Tetragonal Pb2HfNbO6 from first principles

This crystal was modelled from Pb2ZrTiO6 (P4mm; itself made from PbTiO3 by substitution) by replacing Zr by Hf, then replacing Ti by Nb.

Method
The DFT code relaxed the cell in PBE, with the DFT code's soft PAW datasets, plane waves to 420 eV, Gaussian smearing of 0.1 eV. A copy was also relaxed with the machine-learned potential MACE-MPA-0.

Computing times, on virtual CPUs of a shared Intel Xeon (Granite Rapids) server
Method | k-points | One run
PBE | 5×5×7 | 54 s on 1 CPU
MACE-MPA-0 | n/a | under 1 s on 1 CPU
One run is the wall time to compute the 10-atom cell from scratch, at fixed geometry with those k-points, plus any analysis of its bands, orbitals and charges, which differs between methods.

The density of states is a broadened average over interpolated bands, and can be 20% or more from the value at the Fermi level itself.

Properties
Method | Formation energy (eV/atom) | Volume per atom (Å³) | Bulk modulus (GPa) | Density of states at E_F (states/eV per atom)
PBE | −2.201 | 14.21 | n/a | 0.54
MACE-MPA-0 | −2.393 | 14.55 | 110 | n/a

It has no band gap in PBE.

Stability
At 0 K, MACE-MPA-0 finds no imaginary vibration in a supercell of 80 atoms.

Structure
The crystal is tetragonal (P4mm). Its primitive cell in extended XYZ format, in Å:
10
Lattice="5.8636 0 0 0 5.8636 0 0 0 4.1334" pbc="T T T"
O 1.441 4.423 2.034
O 4.423 4.423 2.034
O 0 0 4.047
O 4.423 1.441 2.034
O 1.441 1.441 2.034
O 2.932 2.932 4.005
Nb 0 0 1.888
Hf 2.932 2.932 1.897
Pb 0 2.932 3.694
Pb 2.932 0 3.694